Relaxed structures: Sc2TiSiO7

One point defect at a time was put into Sc2TiSiO7: O vacancy (site 3 of 5); O vacancy (site 4 of 5); O interstitial. The perfect cell has 33 atoms. Its lattice was held, and the atoms relaxed.

A neutral O vacancy (site 3 of 5) in Sc2TiSiO7 (Cm), 33-atom cell, relaxed in PBE (VASP):
32
Lattice="-5.4307 0 -4.881 -4.267 -4.3859 4.9007 -4.267 4.3859 4.9007" pbc="T T T"
Si -4.64 0 -2.85
Ti -7.357 0 -2.016
O -3.572 0 -1.486
O -7.664 -1.474 -0.996
O -7.664 1.474 -0.996
Sc -6.453 -2.722 0.069
Sc -6.453 2.722 0.069
O -8.533 -3.036 1.071
O -5.168 -1.35 1.095
O -5.168 1.35 1.095
O -8.533 3.036 1.071
O -9.306 0 1.176
O -2.657 0 1.199
Si -5.412 0 2.027
O -6.963 0 2.547
Ti -8.732 0 2.944
O -10.925 0 3.396
O -4.512 0 3.419
O -5.637 -2.836 3.906
O -5.637 2.836 3.906
O -8.852 -1.523 3.976
O -8.852 1.523 3.976
Sc -7.494 -2.723 4.913
Sc -4.252 -1.645 4.866
Sc -4.252 1.645 4.866
Sc -7.494 2.723 4.913
O -6.227 -1.362 5.959
O -6.227 1.362 5.959
O -10.341 0 6.101
Si -6.429 0 6.884
O -7.958 0 7.48
Ti -9.735 0 7.836

A neutral O vacancy (site 4 of 5) in Sc2TiSiO7 (Cm), 33-atom cell, relaxed in PBE (VASP):
32
Lattice="-5.4307 0 -4.881 -4.267 -4.3859 4.9007 -4.267 4.3859 4.9007" pbc="T T T"
Si -4.326 0 -2.911
O -5.859 0 -2.326
Ti -7.637 0 -1.961
O -3.388 0 -1.528
O -7.793 -1.532 -0.952
O -7.793 1.532 -0.952
Sc -6.456 -2.702 0.048
Sc -9.68 -1.67 0.022
Sc -9.68 1.67 0.022
Sc -6.456 2.702 0.048
O -8.402 -3.023 1.073
O -5.212 -1.361 1.093
O -5.212 1.361 1.093
O -8.402 3.023 1.073
O -9.293 0 1.206
O -2.822 0 1.167
Si -5.408 0 2.018
O -6.931 0 2.623
Ti -8.708 0 2.96
O -11 0 3.431
O -4.451 0 3.39
O -5.617 -2.818 3.914
O -5.617 2.818 3.914
O -8.858 -1.527 3.976
O -8.858 1.527 3.976
Sc -7.469 -2.696 4.93
Sc -7.469 2.696 4.93
O -6.209 -1.366 5.978
O -6.209 1.366 5.978
Si -6.461 0 6.886
O -8.053 0 7.282
Ti -9.787 0 7.831

A neutral O interstitial in Sc2TiSiO7 (Cm), 33-atom cell, relaxed in PBE (VASP):
34
Lattice="-5.4307 0 -4.881 -4.267 -4.3859 4.9007 -4.267 4.3859 4.9007" pbc="T T T"
Si -4.349 -0.037 -2.906
O -5.889 -0.083 -2.345
Ti -7.654 -0.007 -1.963
O -3.427 -0.037 -1.504
O -7.786 1.529 -0.97
O -7.82 -1.529 -0.938
Sc -6.462 -2.696 0.012
Sc -6.468 2.732 0.047
Sc -9.693 -1.684 0.057
O -5.232 1.331 1.039
O -8.474 -3.064 1.054
O -5.205 -1.386 1.09
O -8.397 2.994 1.059
O -9.287 0.026 1.172
O -2.84 0 1.162
Si -5.399 -0.011 1.986
O -6.929 0.007 2.59
Ti -8.695 0.075 2.917
O -10.904 -0.003 3.401
O -4.459 0.01 3.366
O -8.944 -1.903 3.474
O -8.881 1.651 3.842
O -5.613 -2.837 3.924
O -5.613 2.844 3.941
O -8.66 -0.978 4.63
Sc -7.477 -2.74 4.9
Sc -4.247 1.664 4.872
Sc -7.487 2.703 4.914
O -6.172 -1.415 6.015
O -6.252 1.32 5.95
O -10.425 0.057 6.139
Si -6.424 -0.034 6.892
O -7.958 -0.043 7.47
Ti -9.738 0.003 7.841
